Crystal record: GdMn6GaGe5 (P6mm)

The starting structure is that of TmMn6GaGe5 (P6mm), with Tm replaced by Gd.

Method
VASP relaxed the atoms and the lattice in PBE+U, with PBE PAW potentials (Mn_pv, Ga_d, Ge_d, Gd), a 520 eV cutoff, Gaussian smearing of 0.1 eV, U = 6 eV on Gd f and 6×6×3 k-points along the computed cell's own vectors. The spins are collinear and spin–orbit coupling is left out, so no moment has an orbital part. An atom's moment is the part within a sphere round it, so the atoms' moments needn't add up to the cell's. In a test, such moments on V to Ni lay typically 0.2 to 0.4 μB from measured ordered moments. In a test, a search of spin orders like the one below ended with antiparallel spins for three in four known antiferromagnets, and with parallel ones for seven in eight ferromagnets.

Computing times, on virtual CPUs of a shared Intel Xeon server
Method | k-points | Work | Runs | Total CPU time
PBE+U (VASP) | 6×6×3 | 1 cell of 13 atoms, relaxed | 4 | 3.1 h
A total includes any relaxation, mostly from another method's geometry, and further runs for band edges, spin states, other properties or references, whose cells and meshes can differ.

The PBE+U formation energy is against the pure elements, each relaxed by the same method, and has no fitted corrections. In a test on known compounds, such values lay typically 0.05 eV per atom from measured enthalpies, and over 0.18 in one case of ten. It doesn't show whether the crystal is stable against other compounds.

Structure
The crystal is hexagonal, P6mm (No. 183), with a = 5.190 Å, c = 8.185 Å. These and the sites are of the conventional cell, and the computed one has 13 atoms.

Element | Site | Position | Spin moment in PBE+U (μB)
Mn | 3c | 0, 1/2, 0.2511 | 2.11
Mn | 3c | 0, 1/2, 0.7511 | 2.05
Ga | 1a | 0, 0, 0.6509 | −0.09
Ge | 2b | 1/3, 2/3, 0.0000 | −0.11
Ge | 2b | 1/3, 2/3, 0.5032 | −0.11
Ge | 1a | 0, 0, 0.3406 | −0.11
Gd | 1a | 0, 0, 0.9959 | −7.03

Results
Net spin moment of the 13-atom cell: PBE+U gives 4.34 μB
Formation energy: PBE+U gives −0.266 eV/atom
Volume: PBE+U gives 14.69 Å³ per atom

In PBE+U the state given has antiparallel spins that don't cancel, and no gap or one of under 0.1 eV. Its spins started with sizes of 4 μB on Mn and 7 μB on Gd. The crystal was first relaxed from a start with the spin of Gd opposed to those of the 3d metals, and two other patterns of signs were then tried at that geometry. The first state is the one given. The nearest other had parallel spins, with a net moment of 18.39 μB for this cell, and lay 30 meV per atom of Gd or Mn above it. An order that wasn't tried may lie lower. The relaxation kept the symmetry of the atoms and their starting spins. Any distortions of under 0.02 Å were then averaged out.